Computed properties of La6Sn2ON (Fm-3m)

This crystal was built from La3SnO (Pm-3m) by replacing 50% of the O by N in an ordered pattern.

The geometry is from r2SCAN (our DFT code, 500 eV cutoff) under symmetry constraints. Values from the hybrid HSE06 (our DFT code) and PBEsol (our DFT code) follow a separate relaxation.

Computing times, on virtual CPUs of a shared AMD EPYC server
Method | k-points | One run
r2SCAN (our DFT code) | 6×6×6 | 55 s on 1 CPU
r2SCAN (VASP) | 6×6×6 | not given
PBEsol (our DFT code) | 6×6×6 | 36 s on 1 CPU
r2SCAN (our DFT code, second run) | 6×6×6 | 30 s on 1 CPU
HSE06 (our DFT code) | 6×6×6 | 50 s on 8 CPUs
HSE12s (our DFT code) | 6×6×6 | 41 s on 8 CPUs
One run is the wall time to compute the 10-atom cell from scratch, at fixed geometry with those k-points, plus any analysis of its bands, orbitals and charges, which differs between methods.

HSE06 tends to make a metal's bands too wide and its moments too large, so a GGA is often nearer to measurement. The density of states is a broadened average over interpolated bands, and can be 20% or more from the value at the Fermi level itself.

The crystal is cubic (Fm-3m). Its primitive cell in extended XYZ format, in Å:
10
Lattice="-5.0843 0 5.0843 0 -5.0843 5.0843 5.0843 0 5.0843" pbc="T T T"
N 2.542 -2.542 7.626
O -2.542 -2.542 7.626
Sn 0 0 0
Sn 0 0 5.084
La 5.064 -2.542 7.626
La 0.02 -2.542 7.626
La 2.542 -0.02 7.626
La 2.542 -5.064 7.626
La 2.542 -2.542 5.104
La 2.542 -2.542 10.149

At 0 K, r2SCAN finds no imaginary vibration at the zone centre, though the machine-learned potential SevenNet-l3i5 finds it unstable, with imaginary vibration at the zone centre (down to 31i cm⁻¹). Its r2SCAN energy of mixing from La3SnO and La3SnN in the Pm-3m structure is −13 meV/atom.

Property | Method and value
Formation energy (eV/atom) | r2SCAN gives −1.429, HSE06 gives −1.354, PBEsol gives −1.349
Volume per atom (Å³) | r2SCAN gives 26.29, HSE06 gives 26.09, PBEsol gives 25.21
Bulk modulus (GPa) | HSE06 gives 75, PBEsol gives 77
Density of states within 0.4 eV of E_F (states/eV per atom) | r2SCAN gives 0.78, HSE06 gives 0.65, PBEsol gives 0.79
Shear modulus (GPa) | HSE06 gives 43, PBEsol gives 43

It has no band gap in r2SCAN, and the states at the Fermi level are mainly La d. It has none in HSE06 or HSE12s either. The machine-learned potential SevenNet-l3i5 disagrees on the shear modulus, giving 17 GPa.